Relaxed structures: Tl2ClBr

In Tl2ClBr, every Tl atom was replaced by Na, K, In or Cs. Each began in the structure of Tl2ClBr, and the atoms and the lattice relaxed within its symmetry.

Na2ClBr (P4/mmm), unstable to distortion according to a learned potential, relaxed in PBE (VASP):
{"group": "P4/mmm", "cell": {"a": 3.619, "c": 7.231}, "sites": [["Br", "1c", 0.5, 0.5, 0], ["Cl", "1d", 0.5, 0.5, 0.5], ["Na", "2g", 0, 0, 0.2581]]}

K2ClBr (P4/mmm), relaxed in PBE (VASP):
{"group": "P4/mmm", "cell": {"a": 3.94, "c": 7.883}, "sites": [["Br", "1c", 0.5, 0.5, 0], ["Cl", "1d", 0.5, 0.5, 0.5], ["K", "2g", 0, 0, 0.2585]]}

K2ClBr (P4/mmm), held on the lattice of Tl2ClBr, relaxed in PBE (VASP):
{"group": "P4/mmm", "cell": {"a": 3.975, "c": 7.946}, "sites": [["Br", "1c", 0.5, 0.5, 0], ["Cl", "1d", 0.5, 0.5, 0.5], ["K", "2g", 0, 0, 0.2583]]}
